Relaxed structures: RuAl2

Films of RuAl2 with (001) faces were cut to different thicknesses. Each has the bulk's composition, and bare surfaces. The in-plane lattice was held at the bulk's, and all atoms relaxed.

The (001) surface of RuAl2 (I4/mmm), 4.2 Å film, relaxed in r2SCAN (VASP):
3
Lattice="3.1226 0 0 0 3.1226 0 0 0 15.6794" pbc="T T F"
Al 0 0 6.509
Ru 1.561 1.561 7.84
Al 0 0 9.171

The (001) surface of RuAl2 (I4/mmm), 4.2 Å film, relaxed in PBEsol (Quantum ESPRESSO):
3
Lattice="3.1224 0 0 0 3.1224 0 0 0 15.6794" pbc="T T F"
Al 0 0 6.511
Ru 1.561 1.561 7.84
Al 0 0 9.168

The (001) surface of RuAl2 (I4/mmm), 4.2 Å film, relaxed in revTPSS (VASP):
3
Lattice="3.1222 0 0 0 3.1222 0 0 0 15.6794" pbc="T T F"
Al 0 0 6.501
Ru 1.561 1.561 7.84
Al 0 0 9.178

The (001) surface of RuAl2 (I4/mmm), 8.4 Å film, relaxed in r2SCAN (VASP):
6
Lattice="3.1226 0 0 0 3.1226 0 0 0 19.8898" pbc="T T F"
Al 0 0 6.531
Ru 1.561 1.561 7.842
Al 0 0 9.183
Al 1.561 1.561 10.707
Ru 0 0 12.048
Al 1.561 1.561 13.359

The (001) surface of RuAl2 (I4/mmm), 8.4 Å film, relaxed in PBEsol (Quantum ESPRESSO):
6
Lattice="3.1224 0 0 0 3.1224 0 0 0 19.8898" pbc="T T F"
Al 0 0 6.538
Ru 1.561 1.561 7.853
Al 0 0 9.185
Al 1.561 1.561 10.704
Ru 0 0 12.037
Al 1.561 1.561 13.352

The (001) surface of RuAl2 (I4/mmm), 8.4 Å film, relaxed in revTPSS (VASP):
6
Lattice="3.1222 0 0 0 3.1222 0 0 0 19.8898" pbc="T T F"
Al 0 0 6.515
Ru 1.561 1.561 7.845
Al 0 0 9.182
Al 1.561 1.561 10.707
Ru 0 0 12.045
Al 1.561 1.561 13.375

The (001) surface of RuAl2 (I4/mmm), 12.6 Å film, relaxed in r2SCAN (VASP):
9
Lattice="3.1226 0 0 0 3.1226 0 0 0 24.1002" pbc="T T F"
Al 0 0 6.541
Ru 1.561 1.561 7.839
Al 0 0 9.192
Al 1.561 1.561 10.715
Ru 0 0 12.05
Al 1.561 1.561 13.385
Al 0 0 14.909
Ru 1.561 1.561 16.262
Al 0 0 17.56

The (001) surface of RuAl2 (I4/mmm), 12.6 Å film, relaxed in PBEsol (Quantum ESPRESSO):
9
Lattice="3.1224 0 0 0 3.1224 0 0 0 24.1002" pbc="T T F"
Al 0 0 6.554
Ru 1.561 1.561 7.854
Al 0 0 9.202
Al 1.561 1.561 10.719
Ru 0 0 12.05
Al 1.561 1.561 13.381
Al 0 0 14.898
Ru 1.561 1.561 16.246
Al 0 0 17.546

The (001) surface of RuAl2 (I4/mmm), 12.6 Å film, relaxed in revTPSS (VASP):
9
Lattice="3.1222 0 0 0 3.1222 0 0 0 24.1002" pbc="T T F"
Al 0 0 6.526
Ru 1.561 1.561 7.84
Al 0 0 9.19
Al 1.561 1.561 10.713
Ru 0 0 12.05
Al 1.561 1.561 13.387
Al 0 0 14.91
Ru 1.561 1.561 16.26
Al 0 0 17.574

The (001) surface of RuAl2 (I4/mmm), 16.8 Å film, relaxed in r2SCAN (VASP):
12
Lattice="3.1226 0 0 0 3.1226 0 0 0 28.3106" pbc="T T F"
Al 0 0 6.542
Ru 1.561 1.561 7.846
Al 0 0 9.196
Al 1.561 1.561 10.721
Ru 0 0 12.047
Al 1.561 1.561 13.394
Al 0 0 14.916
Ru 1.561 1.561 16.264
Al 0 0 17.589
Al 1.561 1.561 19.114
Ru 0 0 20.465
Al 1.561 1.561 21.769

The (001) surface of RuAl2 (I4/mmm), 16.8 Å film, relaxed in PBEsol (Quantum ESPRESSO):
12
Lattice="3.1224 0 0 0 3.1224 0 0 0 28.3106" pbc="T T F"
Al 0 0 6.564
Ru 1.561 1.561 7.867
Al 0 0 9.213
Al 1.561 1.561 10.731
Ru 0 0 12.056
Al 1.561 1.561 13.398
Al 0 0 14.912
Ru 1.561 1.561 16.255
Al 0 0 17.579
Al 1.561 1.561 19.098
Ru 0 0 20.444
Al 1.561 1.561 21.747

The (001) surface of RuAl2 (I4/mmm), 16.8 Å film, relaxed in revTPSS (VASP):
12
Lattice="3.1222 0 0 0 3.1222 0 0 0 28.3106" pbc="T T F"
Al 0 0 6.528
Ru 1.561 1.561 7.853
Al 0 0 9.195
Al 1.561 1.561 10.718
Ru 0 0 12.049
Al 1.561 1.561 13.396
Al 0 0 14.915
Ru 1.561 1.561 16.262
Al 0 0 17.592
Al 1.561 1.561 19.115
Ru 0 0 20.457
Al 1.561 1.561 21.783
